Computed properties of HfRu5Si4 (P4/mmm)

This crystal was modelled from TaRu5Si4 (P4/mmm) by replacing Ta by Hf.

Structure relaxed by r2SCAN in our DFT code. Relaxed separately: the hybrid HSE06 (our DFT code), the machine-learned potential MACE-MPA-0 and the hybrid HISS (our DFT code).

Computing times, on virtual CPUs of a shared Intel Xeon server
Method | k-points | One run
r2SCAN (our DFT code) | 10×10×2 | 79 s on 1 CPU
r2SCAN (VASP) | 10×10×2 | not given
r2SCAN+SOC (our DFT code) | 10×10×2 | 2.4 min on 2 CPUs
HSE06 (our DFT code) | 10×10×2 | 61 s on 4 CPUs
HISS (our DFT code) | 10×10×2 | 56 s on 4 CPUs
MACE-MPA-0 | n/a | under 1 s on 1 CPU
One run is the wall time to compute the 10-atom cell from scratch, at fixed geometry with those k-points, plus any analysis of its bands, orbitals and charges, which differs between methods.

HSE06 tends to make a metal's bands too wide and its moments too large, so a GGA is often nearer to measurement. HISS tends to make a metal's bands too wide and its moments too large, so a GGA is often nearer to measurement. HISS is a doubly range-separated hybrid on PBE, with exact exchange only at middle range. The density of states is a broadened average over interpolated bands, and can be 20% or more from the value at the Fermi level itself.

The crystal is tetragonal, P4/mmm (No. 123), with a = 2.951 Å, c = 15.202 Å. Its sites are Si 2g (0, 0, 0.2106), 2g (0, 0, 0.4041); Ru 1d (1/2, 1/2, 1/2), 2h (1/2, 1/2, 0.1232), 2h (1/2, 1/2, 0.3111); Hf 1a (0, 0, 0).

Property | Method and value
Formation energy (eV/atom) | r2SCAN gives −0.651, HSE06 gives −0.815, MACE-MPA-0 gives −0.660
Volume per atom (Å³) | r2SCAN gives 13.23, HSE06 gives 13.10, MACE-MPA-0 gives 13.48, HISS gives 12.93
Bulk modulus (GPa) | MACE-MPA-0 gives 249
Density of states at E_F (states/eV per atom) | r2SCAN gives 0.28, HSE06 gives 0.22, HISS gives 0.23

It has no band gap in r2SCAN, and the states at the Fermi level are mainly Ru d and Hf d. It has none in HSE06 or HISS either.

At 0 K, MACE-MPA-0 finds no imaginary vibration in a supercell of 40 atoms.